Relaxed structures: RbKAu2S2

The amount of Ag in RbKAu2S2 was varied, by putting it in place of one Au atom in cells of 48, 24 and 12 atoms. In each cell the atoms and the lattice relaxed.

RbKAu2S2 (Amm2), relaxed in PBEsol+D3 (GPAW):
{"group": "Amm2", "cell": {"a": 6.693, "b": 6.321, "c": 7.745}, "sites": [["Au", "4c", 0.2511, 0, 0.3755], ["K", "2b", 0.5, 0, 0.7466], ["Rb", "2a", 0, 0, 0.9965], ["S", "2a", 0, 0, 0.5811], ["S", "2b", 0.5, 0, 0.168]]}

Ag substituting for Au in RbKAu2S2 (Amm2), 6.25% Ag, relaxed in HSE06 (our DFT code):
48
Lattice="6.899 -6.5573 -8.0596 -6.8853 6.5573 -8.0481 6.899 6.5573 -8.0596" pbc="T T T"
Au 5.216 6.557 -21.118
S 3.457 3.281 -18.656
S 3.457 9.834 -18.656
K 3.524 6.557 -18.186
Au 1.739 3.277 -17.106
Au 5.182 3.281 -17.112
Au 8.636 3.281 -17.114
Au 1.739 9.837 -17.106
S 0.016 3.272 -15.557
S 6.911 3.278 -15.569
S 0.016 9.843 -15.557
S 3.441 0 -14.719
S 10.354 0 -14.591
S 3.462 6.557 -14.634
K 3.484 3.286 -14.174
K 10.343 3.274 -14.15
Ag 1.736 0 -13.09
Au 5.109 0 -13.117
Au 8.604 0 -13.071
Au -1.703 6.557 -13.075
Au 1.745 6.557 -13.082
Au 5.179 6.557 -13.083
Rb -0.01 3.284 -12.101
Rb 6.9 3.276 -12.119
Rb -0.01 9.831 -12.101
S 6.836 0 -11.568
S 0.012 0 -11.48
S 0.024 6.557 -11.531
S 3.455 -3.269 -10.605
S 3.455 3.269 -10.605
K 3.485 0 -10.074
K -3.433 6.557 -10.102
K 3.426 6.557 -10.12
Au 5.174 -3.277 -9.053
Au -1.717 3.276 -9.052
Au 1.737 3.276 -9.055
Au 5.174 3.277 -9.053
Rb 0.017 0 -8.081
Rb 6.934 0 -8.103
Rb -0.02 6.557 -8.077
Rb 6.886 6.557 -8.125
S 0.012 3.279 -7.51
S 3.46 0 -6.572
K -3.415 3.272 -6.115
K 3.444 3.283 -6.09
Au 1.739 0 -5.024
Rb 0.001 3.282 -4.06
S 0.009 0 -3.484

Ag substituting for Au in RbKAu2S2 (Amm2), 6.25% Ag, relaxed in PBEsol (our DFT code):
48
Lattice="6.4852 -6.4417 -8.0932 -6.4679 6.4417 -8.0777 6.4852 6.4417 -8.0932" pbc="T T T"
Au 4.961 6.442 -21.195
Rb 6.488 3.215 -20.211
S 3.252 3.224 -18.816
S 3.252 9.659 -18.816
K 3.297 6.442 -18.296
Au 1.634 3.222 -17.176
Au 4.877 3.223 -17.181
Au 8.118 3.22 -17.181
Au 1.634 9.662 -17.176
Rb 6.487 0 -16.168
S 0.02 3.217 -15.526
S 6.498 3.22 -15.538
S 0.02 9.666 -15.526
S 3.217 0 -14.868
S 3.25 6.442 -14.78
S 9.764 0 -14.712
K 3.268 3.227 -14.265
Au 4.774 0 -13.169
Ag 1.639 0 -13.146
Au 8.092 0 -13.124
Au -1.594 6.442 -13.125
Au 1.635 6.442 -13.135
Au 4.867 6.442 -13.138
Rb 0.003 3.227 -12.118
Rb 6.485 3.219 -12.141
S 6.411 0 -11.541
S 0.025 6.442 -11.481
S 0.059 0 -11.424
S 3.249 -3.218 -10.731
S 3.249 3.218 -10.731
K 3.247 0 -10.166
K -3.22 6.442 -10.181
K 3.236 6.442 -10.203
Au 4.867 -3.221 -9.091
Au -1.609 3.219 -9.088
Au 1.632 3.222 -9.088
Au 4.867 3.221 -9.091
Rb 0.012 0 -8.079
Rb 6.496 0 -8.111
Rb 6.472 6.442 -8.128
S 0.013 3.222 -7.445
S 3.252 0 -6.683
K 3.245 -3.222 -6.152
K -3.217 3.214 -6.172
K 3.245 3.222 -6.152
Au 1.631 0 -5.044
Rb 0 3.222 -4.048
S 0.006 0 -3.408

Ag substituting for Au in RbKAu2S2 (Amm2), 6.25% Ag, relaxed in r2SCAN (our DFT code):
48
Lattice="6.6148 -6.5003 -8.0872 -6.5946 6.5003 -8.0696 6.6148 6.5003 -8.0872" pbc="T T T"
Au 5.045 6.5 -21.18
S 3.32 3.253 -18.792
S 3.32 9.747 -18.792
K 3.367 6.5 -18.262
Au 8.284 3.25 -17.17
Au 1.672 3.251 -17.16
Au 4.974 3.252 -17.166
Au 1.672 9.75 -17.16
S 0.023 3.246 -15.525
S 6.632 3.249 -15.54
S 0.023 9.755 -15.525
S 3.293 0 -14.85
S 3.317 6.5 -14.758
S 9.952 0 -14.704
K 9.923 3.248 -14.217
K 3.341 3.258 -14.237
Au 4.879 0 -13.158
Ag 1.673 0 -13.133
Au 8.257 0 -13.116
Au -1.626 6.5 -13.114
Au 1.673 6.5 -13.123
Au 4.965 6.5 -13.126
Rb 6.617 3.248 -12.142
Rb -0.002 3.256 -12.118
Rb -0.002 9.745 -12.118
S 6.548 0 -11.541
S 0.027 6.5 -11.485
S 0.043 0 -11.425
S 3.315 -3.245 -10.718
S 3.315 3.245 -10.718
K -3.282 6.5 -10.156
K 3.299 6.5 -10.173
K 3.317 0 -10.135
Au 4.963 -3.25 -9.084
Au -1.641 3.248 -9.079
Au 4.963 3.25 -9.084
Au 1.669 3.25 -9.082
Rb 0.013 0 -8.079
Rb 6.63 0 -8.116
Rb 0.002 6.5 -8.08
Rb 6.598 6.5 -8.132
S 0.017 3.251 -7.453
S 3.317 0 -6.671
K -3.274 3.243 -6.15
K 3.308 3.252 -6.13
Au 1.667 0 -5.041
Rb 0.002 3.252 -4.055
S 0.009 0 -3.418

Ag substituting for Au in RbKAu2S2 (Amm2), 12.5% Ag, relaxed in HSE06 (our DFT code):
24
Lattice="-6.8024 -6.5629 0.0139 -6.8024 6.5629 0.0139 0.0173 -6.5629 -8.1151" pbc="T T T"
Rb -6.806 -6.563 -8.099
S -6.777 -9.861 -7.532
S -6.777 -3.264 -7.532
S -10.209 -6.563 -6.706
S -3.367 -6.563 -6.579
K -10.171 -3.271 -6.157
K -3.369 -3.292 -6.171
Au -8.564 -6.563 -5.078
Ag -5.088 0 -5.063
Au -5.099 -6.563 -5.038
Au -8.441 0 -5.021
Rb -0.012 -3.274 -4.064
Rb -6.814 -3.288 -4.05
S -6.85 -6.563 -3.515
S -6.776 0 -3.412
S -10.204 -3.304 -2.558
S -3.402 -3.259 -2.572
K -10.133 0 -2.075
K -3.411 0 -2.043
Au -8.502 -3.307 -0.986
Au -5.096 -3.278 -0.994
Au -8.502 3.307 -0.986
Au -5.096 3.278 -0.994
Rb -6.778 -6.563 -0.057

Ag substituting for Au in RbKAu2S2 (Amm2), 12.5% Ag, relaxed in PBEsol (our DFT code):
24
Lattice="-6.4229 -6.4469 0.0134 -6.4229 6.4469 0.0134 0.0155 -6.4469 -8.1223" pbc="T T T"
Rb -6.418 -6.447 -8.083
S -6.4 -9.683 -7.454
S -6.4 -3.211 -7.454
S -9.659 -6.447 -6.784
S -3.16 -6.447 -6.652
K -9.607 -3.217 -6.185
K -3.184 -3.23 -6.199
Au -8.111 -6.447 -5.076
Ag -4.81 0 -5.07
Au -4.814 -6.447 -5.045
Au -7.932 0 -5.03
Rb -6.43 -3.229 -4.036
Rb -0.007 -3.218 -4.05
S -6.478 -6.447 -3.444
S -6.372 0 -3.329
S -3.213 -3.212 -2.651
S -9.636 -3.235 -2.638
K -9.584 0 -2.109
K -3.226 0 -2.083
Au -8.024 -3.241 -0.989
Au -4.816 -3.223 -0.996
Au -8.024 3.241 -0.989
Au -4.816 3.223 -0.996
Rb -6.42 -6.447 -0.037

Ag substituting for Au in RbKAu2S2 (Amm2), 12.5% Ag, relaxed in r2SCAN (our DFT code):
24
Lattice="-6.5495 -6.5062 0.0176 -6.5495 6.5062 0.0176 0.0211 -6.5062 -8.11" pbc="T T T"
Rb -6.542 -6.506 -8.074
S -6.519 -9.774 -7.451
S -6.519 -3.238 -7.451
S -9.837 -6.506 -6.769
S -3.224 -6.506 -6.64
K -3.24 -3.261 -6.17
K -9.789 -3.245 -6.152
Au -8.264 -6.506 -5.064
Ag -4.898 0 -5.058
Au -4.903 -6.506 -5.035
Au -8.097 0 -5.018
Rb -0.008 -3.248 -4.053
Rb -6.558 -3.259 -4.036
S -6.598 -6.506 -3.445
S -6.507 0 -3.327
S -9.825 -3.269 -2.624
S -3.276 -3.237 -2.642
K -9.768 0 -2.083
K -3.288 0 -2.05
Au -8.184 -3.274 -0.982
Au -4.907 -3.251 -0.992
Au -8.184 3.274 -0.982
Au -4.907 3.251 -0.992
Rb -6.542 -6.506 -0.045

Ag substituting for Au in RbKAu2S2 (Amm2), 25% Ag, relaxed in HSE06 (our DFT code):
12
Lattice="0 -6.5715 0 6.6841 0 -0.0309 -0.0382 0 8.2071" pbc="T T T"
S 0.015 -3.286 0.596
S 3.34 0 1.427
K 3.37 -3.286 1.898
Ag 1.652 0 3.084
Au 4.984 0 3.059
Rb 6.622 -3.286 4.093
S 6.63 0 4.694
S 3.3 -3.286 5.572
K 3.361 0 6.097
Au 1.638 -3.286 7.184
Au 4.981 -3.286 7.17
Rb -0.037 0 8.174

Ag substituting for Au in RbKAu2S2 (Amm2), 25% Ag, relaxed in PBEsol (our DFT code):
12
Lattice="0 -6.4539 0 6.3416 0 -0.0321 -0.0373 0 8.1832" pbc="T T T"
S 0.016 -3.227 0.672
S 3.168 0 1.365
K 3.193 -3.227 1.887
Ag 1.566 0 3.07
Au 4.74 0 3.052
Rb 6.289 -3.227 4.086
S 6.309 0 4.748
S 3.129 -3.227 5.483
K 3.163 0 6.05
Au 4.729 -3.227 7.146
Au 1.549 -3.227 7.162
Rb 6.299 0 8.134

Ag substituting for Au in RbKAu2S2 (Amm2), 25% Ag, relaxed in r2SCAN (our DFT code):
12
Lattice="0 -6.5136 0 6.4667 0 -0.0393 -0.0473 0 8.1731" pbc="T T T"
S 0.02 -3.257 0.659
S 3.23 0 1.354
K 3.259 -3.257 1.895
Au 4.824 0 3.041
Ag 1.597 0 3.066
Rb 6.402 -3.257 4.064
S 6.42 0 4.731
S 3.182 -3.257 5.475
K 3.223 0 6.064
Au 1.576 -3.257 7.15
Au 4.811 -3.257 7.132
Rb 6.416 0 8.107

Ag substituting for Au in RbKAu2S2 (Amm2), 25% Ag, relaxed in PBEsol+D3 (GPAW):
12
Lattice="0 -6.3352 0 6.4368 0 -0.0359 -0.0443 0 7.8921" pbc="T T T"
S 0.019 -3.168 0.684
S 3.198 0 1.26
K 3.239 -3.168 1.883
Au 4.798 0 2.938
Ag 1.6 0 2.962
Rb 6.378 -3.168 3.902
S -0.024 0 4.639
S 3.171 -3.168 5.215
K 3.209 0 5.891
Au 1.576 -3.168 6.898
Au 4.785 -3.168 6.883
Rb 6.386 0 7.822
